Tetragonal Ta3Nb3W4Mo2 from first principles

Ta3Nb3W4Mo2 was derived from Ta3W2Mo (P4/mmm) by replacing 50% of the Ta by Nb in an ordered pattern.

Method
r2SCAN: meta-GGA DFT (VASP), gave the structure
PBEsol: plane-wave DFT (Quantum ESPRESSO), relaxed for itself
MACE-MPA-0: machine-learned potential, relaxed for itself

Computing times, on virtual CPUs of a shared Intel Xeon server
Method | k-points | One run
r2SCAN (VASP) | 7×7×7 | not given
r2SCAN (GPAW) | 7×7×7 | 25 min on 8 CPUs
PBEsol (Quantum ESPRESSO) | 7×7×7 | not given
LAK (VASP) | 7×7×7 | not given
MACE-MPA-0 | n/a | under 1 s on 1 CPU
One run is the wall time to compute the 12-atom cell from scratch, at fixed geometry with those k-points, plus any analysis of its bands, orbitals and charges, which differs between methods.

The density of states is a broadened average over interpolated bands, and can be 20% or more from the value at the Fermi level itself.

Structure
The crystal is tetragonal (I4/mmm). Its primitive cell in extended XYZ format, in Å:
12
Lattice="-3.2227 3.2227 0 -3.2227 -3.2227 0 3.2227 0 9.6915" pbc="T T T"
Mo -1.611 -1.611 4.846
Mo -1.611 1.611 4.846
Nb 0 0 0
Nb -3.223 0 3.241
Nb 0 0 6.451
Ta -3.223 0 0
Ta 0 0 3.24
Ta -3.223 0 6.452
W -1.611 -1.611 1.616
W -1.611 1.611 1.616
W -1.611 -1.611 8.075
W -1.611 1.611 8.075

Properties
Property | r2SCAN | PBEsol | MACE-MPA-0
Formation energy (eV/atom) | −0.103 | −0.106 | −0.099
Volume per atom (Å³) | 16.78 | 16.39 | 17.03
Bulk modulus (GPa) | n/a | n/a | 277
Density of states within 0.4 eV of E_F (states/eV per atom) | 0.73 | 0.72 | n/a

It has no band gap in r2SCAN.

Stability
At 0 K, MACE-MPA-0 finds no imaginary vibration in a supercell of 48 atoms.